Relaxed structures: TiSi2

Films of TiSi2 were cut with (001) or (110) faces. Each has the bulk's composition, and bare surfaces. The in-plane lattice was held at the bulk's, and all atoms relaxed.

The (001) surface of TiSi2 (Cmcm), 12.5 Å film, relaxed in PBE (GPAW):
21
Lattice="7.0175 0.0002 0 -0.8985 3.4354 0 0 0 23.7351" pbc="T T F"
Si 5.948 1.556 6.379
Si 2.82 2.573 6.487
Ti 1.315 0.344 6.58
Si 3.278 0.857 8.203
Si 0.3 1.914 8.286
Ti 4.782 3.086 8.259
Ti 1.334 0.349 10.085
Si 5.764 1.508 10.068
Si 2.831 2.576 10.057
Si 3.253 0.851 11.868
Si 0.298 1.913 11.868
Ti 4.758 3.079 11.868
Ti 1.334 0.349 13.65
Si 5.764 1.508 13.668
Si 2.831 2.576 13.678
Si 0.3 1.914 15.449
Si 3.278 0.857 15.532
Ti 4.782 3.086 15.476
Ti 1.315 0.344 17.155
Si 2.82 2.573 17.249
Si 5.948 1.556 17.356

The (110) surface of TiSi2 (Cmcm), 10.3 Å film, relaxed in PBE (GPAW):
18
Lattice="3.582 0 0 0 7.0175 0 0 0 22.5839" pbc="T T F"
Ti 0.896 1.355 6.701
Si 2.687 3.238 7.018
Si 0.896 5.728 7.441
Si 2.687 0.202 8.027
Si 0.896 2.867 8.698
Ti 2.687 4.781 9.227
Ti 0.896 0.436 9.921
Si 2.687 2.364 10.445
Si 0.896 4.891 11.083
Si 2.687 6.448 11.501
Si 0.896 1.958 12.139
Ti 2.687 3.886 12.663
Ti 0.896 6.559 13.357
Si 2.687 1.455 13.886
Si 0.896 4.12 14.557
Si 2.687 5.611 15.143
Si 0.896 1.083 15.566
Ti 2.687 2.967 15.883
